Trigonal PbGe2SiO5 from first principles

This crystal was derived from PbGe2SnO5 (P3m1; itself made from Ge2Sb2Te5 by substitution) by replacing Sn by Si.

How was it computed?
Structure relaxed by rev-vdW-DF2 in the program VASP. Also run on that structure: G0W0@PBE (VASP) and LAK (VASP).

Computing times, on virtual CPUs of a shared server
Method | k-points | One run
rev-vdW-DF2 (VASP) | 9×9×2 | 3.4 min on 1 CPU
LAK (VASP) | 9×9×2 | 7.7 min on 1 CPU
G0W0@PBE (VASP) | 4×4×1 | 10 min on 12 CPUs
One run is the wall time to compute the 9-atom cell from scratch, at fixed geometry with those k-points, plus any analysis of its bands, orbitals and charges, which differs between methods.

A machine-learned potential finds that this structure, once disturbed, distorts and gains at least 137 meV per atom. The G0W0@PBE k-mesh misses a band edge, which was reached by a step of 0.21 eV along the rev-vdW-DF2 bands. Spin-orbit coupling is left out of the properties listed below, though the crystal holds Pb.

Where are the atoms?
The crystal is trigonal (P3m1). Its primitive cell in extended XYZ format, in Å:
9
Lattice="1.4964 -2.5918 0 1.4964 2.5918 0 0 0 16.7807" pbc="T T T"
O 0 0 0.784
O 1.496 -0.864 13.51
O 1.496 0.864 4.862
O 1.496 0.864 9.019
O 1.496 -0.864 6.519
Ge 1.496 0.864 14.535
Ge 1.496 -0.864 1.808
Si 0 0 5.733
Pb 0 0 10.353

What does the calculation predict?
Property | rev-vdW-DF2 | G0W0@PBE | LAK
Band gap (eV) | 1.06 | 2.18 | 1.24
Formation energy (eV/atom) | −1.297 | n/a | n/a
Volume per atom (Å³) | 14.46 | n/a | n/a
Harmonic-mean electron mass (m_e) | 0.613 | n/a | 0.588
Harmonic-mean hole mass (m_e) | 1.79 | n/a | 1.69

In rev-vdW-DF2 the gap is indirect; the valence edge is mainly O p, Pb s and Pb p; the conduction edge is mainly Ge p and O p. In Quantum ESPRESSO, rev-vdW-DF2 gives a harmonic-mean hole mass of 1.64 m_e.